Relaxed structures: In3GaAl2As5P

In In3GaAl2As5P, every As atom was replaced by N or Sb. Each began in the structure of In3GaAl2As5P, and the atoms and the lattice relaxed within its symmetry.

In3GaAl2As5P (Cm), relaxed in r2SCAN (VASP):
{"group": "Cm", "cell": {"a": 13.725, "b": 4.136, "c": 11.715, "beta": 115.34}, "sites": [["Al", "2a", 0.3379, 0.5, 0.7929], ["Al", "2a", 0.4988, 0, 0.6245], ["As", "2a", 0.1688, 0.5, 0.8189], ["As", "2a", 0.1715, 0.5, 0.3303], ["As", "2a", 0.3317, 0, 0.1773], ["As", "2a", 0.3446, 0, 0.68], ["As", "2a", 0.4931, 0.5, 0.5042], ["Ga", "2a", 0.3351, 0.5, 0.2968], ["In", "2a", 0.1628, 0, 0.9542], ["In", "2a", 0.169, 0, 0.4646], ["In", "2a", 0.4959, 0, 0.1178], ["P", "2a", 0.4908, 0.5, 0.9884]]}

In3GaAl2As5P (Cm), relaxed in MS0 (VASP):
{"group": "Cm", "cell": {"a": 13.76, "b": 4.143, "c": 11.74, "beta": 115.34}, "sites": [["Al", "2a", 0.3377, 0.5, 0.7932], ["Al", "2a", 0.4988, 0, 0.6242], ["As", "2a", 0.1685, 0.5, 0.8194], ["As", "2a", 0.1715, 0.5, 0.3302], ["As", "2a", 0.3315, 0, 0.1772], ["As", "2a", 0.3443, 0, 0.6796], ["As", "2a", 0.4936, 0.5, 0.5036], ["Ga", "2a", 0.3351, 0.5, 0.2968], ["In", "2a", 0.1629, 0, 0.9545], ["In", "2a", 0.1697, 0, 0.4644], ["In", "2a", 0.4959, 0, 0.1184], ["P", "2a", 0.4905, 0.5, 0.9884]]}

In3GaAl2As5P (Cm), relaxed in LAK (VASP):
{"group": "Cm", "cell": {"a": 13.911, "b": 4.191, "c": 11.885, "beta": 115.32}, "sites": [["Al", "2a", 0.338, 0.5, 0.793], ["Al", "2a", 0.4988, 0, 0.6256], ["As", "2a", 0.1689, 0.5, 0.8188], ["As", "2a", 0.1707, 0.5, 0.3298], ["As", "2a", 0.3323, 0, 0.1775], ["As", "2a", 0.3445, 0, 0.6802], ["As", "2a", 0.4932, 0.5, 0.5057], ["Ga", "2a", 0.3351, 0.5, 0.2975], ["In", "2a", 0.1634, 0, 0.9546], ["In", "2a", 0.1688, 0, 0.4646], ["In", "2a", 0.4961, 0, 0.1161], ["P", "2a", 0.4901, 0.5, 0.9866]]}

In3GaAl2PN5 (Cm), relaxed in r2SCAN (VASP):
{"group": "Cm", "cell": {"a": 11.327, "b": 3.394, "c": 9.751, "beta": 113.73}, "sites": [["Al", "2a", 0.0065, 0.5, 0.3807], ["Al", "2a", 0.1789, 0, 0.2479], ["Ga", "2a", 0.1702, 0, 0.6922], ["In", "2a", 0.3071, 0.5, 0.0591], ["In", "2a", 0.3363, 0.5, 0.5237], ["In", "2a", 0.4954, 0, 0.8381], ["N", "2a", 0.0162, 0, 0.4898], ["N", "2a", 0.1534, 0.5, 0.3288], ["N", "2a", 0.1722, 0.5, 0.8061], ["N", "2a", 0.3215, 0, 0.6462], ["N", "2a", 0.3336, 0, 0.2175], ["P", "2a", 0.0087, 0, 0.02]]}

In3GaAl2PN5 (Cm), relaxed in PBEsol (VASP):
{"group": "Cm", "cell": {"a": 11.327, "b": 3.373, "c": 9.768, "beta": 113.82}, "sites": [["Al", "2a", 0.3198, 0.5, 0.7514], ["Al", "2a", 0.4935, 0, 0.6192], ["Ga", "2a", 0.3301, 0.5, 0.3075], ["In", "2a", 0.0045, 0.5, 0.1634], ["In", "2a", 0.1634, 0, 0.4761], ["In", "2a", 0.1944, 0, 0.9419], ["N", "2a", 0.1658, 0.5, 0.7834], ["N", "2a", 0.1791, 0.5, 0.3535], ["N", "2a", 0.3277, 0, 0.1937], ["N", "2a", 0.3462, 0, 0.6709], ["N", "2a", 0.4838, 0.5, 0.5093], ["P", "2a", 0.4917, 0.5, 0.9796]]}

In3GaAl2Sb5P (Cm), relaxed in PBEsol (VASP):
{"group": "Cm", "cell": {"a": 14.588, "b": 4.405, "c": 12.431, "beta": 115.41}, "sites": [["Al", "2a", 0.0008, 0.5, 0.626], ["Al", "2a", 0.3456, 0.5, 0.807], ["Ga", "2a", 0.3369, 0.5, 0.2923], ["In", "2a", 0.1516, 0, 0.956], ["In", "2a", 0.1705, 0, 0.4627], ["In", "2a", 0.4941, 0, 0.1062], ["P", "2a", 0.4913, 0.5, 0.9921], ["Sb", "2a", 0.1695, 0.5, 0.828], ["Sb", "2a", 0.17, 0.5, 0.3246], ["Sb", "2a", 0.3306, 0, 0.17], ["Sb", "2a", 0.3443, 0, 0.6834], ["Sb", "2a", 0.4948, 0.5, 0.5018]]}

In3GaAl2Sb5P (Cm), relaxed in MS0 (VASP):
{"group": "Cm", "cell": {"a": 14.639, "b": 4.415, "c": 12.499, "beta": 115.42}, "sites": [["Al", "2a", 0.0007, 0.5, 0.6258], ["Al", "2a", 0.3451, 0.5, 0.8063], ["Ga", "2a", 0.3372, 0.5, 0.2932], ["In", "2a", 0.1529, 0, 0.9568], ["In", "2a", 0.1703, 0, 0.4623], ["In", "2a", 0.4942, 0, 0.1072], ["P", "2a", 0.4906, 0.5, 0.9908], ["Sb", "2a", 0.1692, 0.5, 0.8284], ["Sb", "2a", 0.1701, 0.5, 0.3248], ["Sb", "2a", 0.3308, 0, 0.1707], ["Sb", "2a", 0.3437, 0, 0.6821], ["Sb", "2a", 0.4952, 0.5, 0.5015]]}

In3GaAl2Sb5P (Cm), relaxed in LAK (VASP):
{"group": "Cm", "cell": {"a": 14.898, "b": 4.494, "c": 12.716, "beta": 115.4}, "sites": [["Al", "2a", 0.0012, 0.5, 0.6266], ["Al", "2a", 0.346, 0.5, 0.8068], ["Ga", "2a", 0.3363, 0.5, 0.2935], ["In", "2a", 0.1523, 0, 0.9564], ["In", "2a", 0.1713, 0, 0.464], ["In", "2a", 0.493, 0, 0.1042], ["P", "2a", 0.4898, 0.5, 0.989], ["Sb", "2a", 0.169, 0.5, 0.3241], ["Sb", "2a", 0.1695, 0.5, 0.8269], ["Sb", "2a", 0.3308, 0, 0.1709], ["Sb", "2a", 0.3459, 0, 0.6844], ["Sb", "2a", 0.495, 0.5, 0.5033]]}

In3GaAl2Sb5P (Cm), held on the lattice of In3GaAl2As5P, relaxed in r2SCAN (VASP):
{"group": "Cm", "cell": {"a": 13.726, "b": 4.136, "c": 11.716, "beta": 115.34}, "sites": [["Al", "2a", 0.3504, 0.5, 0.8179], ["Al", "2a", 0.4956, 0, 0.614], ["Ga", "2a", 0.3315, 0.5, 0.2795], ["In", "2a", 0.0001, 0.5, 0.1189], ["In", "2a", 0.1419, 0, 0.9422], ["In", "2a", 0.1781, 0, 0.4788], ["P", "2a", 0.4951, 0.5, 0.0047], ["Sb", "2a", 0.1662, 0.5, 0.8147], ["Sb", "2a", 0.1759, 0.5, 0.3361], ["Sb", "2a", 0.3225, 0, 0.1566], ["Sb", "2a", 0.354, 0, 0.6968], ["Sb", "2a", 0.4887, 0.5, 0.4897]]}

In3GaAl2Sb5P (Cm), held on the lattice of In3GaAl2As5P, relaxed in PBEsol (VASP) (doubtful: this method may have relaxed the cell to another structure than the given one):
{"group": "Cm", "cell": {"a": 13.701, "b": 4.132, "c": 11.685, "beta": 115.33}, "sites": [["Al", "2a", 0.3568, 0.5, 0.8367], ["Al", "2a", 0.4845, 0, 0.5968], ["Ga", "2a", 0.3208, 0.5, 0.2611], ["In", "2a", 0.0085, 0.5, 0.138], ["In", "2a", 0.1289, 0, 0.9216], ["In", "2a", 0.1865, 0, 0.4993], ["P", "2a", 0.0057, 0, 0.0222], ["Sb", "2a", 0.1601, 0.5, 0.7969], ["Sb", "2a", 0.1863, 0.5, 0.3545], ["Sb", "2a", 0.313, 0, 0.1363], ["Sb", "2a", 0.3664, 0, 0.7151], ["Sb", "2a", 0.4825, 0.5, 0.4715]]}
